Relaxed structures: Nb5V2

In Nb5V2, every Nb atom was replaced by Ti or W. Each began in the structure of Nb5V2, and the atoms and the lattice relaxed within its symmetry.

Ti5V2 (I4/mmm), relaxed in PBEsol (VASP):
{"group": "I4/mmm", "cell": {"a": 2.992, "c": 24.379}, "sites": [["Ti", "2a", 0, 0, 0], ["Ti", "4e", 0, 0, 0.1553], ["Ti", "4e", 0, 0, 0.4225], ["V", "4e", 0, 0, 0.2765]]}

W5V2 (I4/mmm), relaxed in PBEsol (VASP):
{"group": "I4/mmm", "cell": {"a": 3.108, "c": 21.668}, "sites": [["V", "4e", 0, 0, 0.2837], ["W", "2a", 0, 0, 0], ["W", "4e", 0, 0, 0.1469], ["W", "4e", 0, 0, 0.4264]]}

W5V2 (I4/mmm), held on the lattice of Nb5V2, relaxed in r2SCAN (VASP):
{"group": "I4/mmm", "cell": {"a": 3.225, "c": 22.479}, "sites": [["V", "4e", 0, 0, 0.285], ["W", "2a", 0, 0, 0], ["W", "4e", 0, 0, 0.1451], ["W", "4e", 0, 0, 0.4271]]}

W5V2 (I4/mmm), held on the lattice of Nb5V2, relaxed in PBEsol (VASP):
{"group": "I4/mmm", "cell": {"a": 3.195, "c": 22.269}, "sites": [["V", "4e", 0, 0, 0.2847], ["W", "2a", 0, 0, 0], ["W", "4e", 0, 0, 0.1455], ["W", "4e", 0, 0, 0.4269]]}
